Computed properties of Al3B5N5Sb3 (P3m1)

This crystal was derived from Al3B5N5P3 (P3m1; itself made from BN by substitution) by replacing P by Sb.

We optimised the atoms and lattice with plane-wave r2SCAN+rVV10 in VASP, keeping the symmetry.

Computing times, on virtual CPUs of a shared Intel Xeon server
Method | k-points | One run
r2SCAN+rVV10 (VASP) | 14×14×1 | 7.5 min on 2 CPUs
r2SCAN (VASP) | 14×14×1 | 44 min on 1 CPU
SCAN+rVV10 (VASP) | 14×14×1 | 6.8 min on 2 CPUs
One run is the wall time to compute the 16-atom cell from scratch, at fixed geometry with those k-points, plus any analysis of its bands, orbitals and charges, which differs between methods.

An atom moved by 1.4 Å as the cell relaxed, so its bonds may not be those that it was built with. A machine-learned potential finds that this structure, once disturbed, distorts and gains at least 467 meV per atom. The density of states is a broadened average over interpolated bands, and can be 20% or more from the value at the Fermi level itself.

The crystal is trigonal, P3m1 (No. 156), with a = 2.820 Å, c = 28.000 Å. Its sites are B 1a (0, 0, 0.0166), 1a (0, 0, 0.3136), 1b (1/3, 2/3, 0.4223), 1a (0, 0, 0.6561), 1b (1/3, 2/3, 0.8208); N 1b (1/3, 2/3, 0.0127), 1b (1/3, 2/3, 0.3122), 1c (2/3, 1/3, 0.4091), 1b (1/3, 2/3, 0.4771), 1c (2/3, 1/3, 0.5589); Al 1b (1/3, 2/3, 0.0904), 1a (0, 0, 0.5089), 1b (1/3, 2/3, 0.5942); Sb 1c (2/3, 1/3, 0.1877), 1b (1/3, 2/3, 0.7305), 1c (2/3, 1/3, 0.8888).

Method | Formation energy (eV/atom) | Volume per atom (Å³) | Density of states within 0.4 eV of E_F (states/eV per atom)
r2SCAN+rVV10 | 0.133 | 12.05 | 0.33

It has no band gap in r2SCAN+rVV10.

In r2SCAN+rVV10 it is unstable against its elements.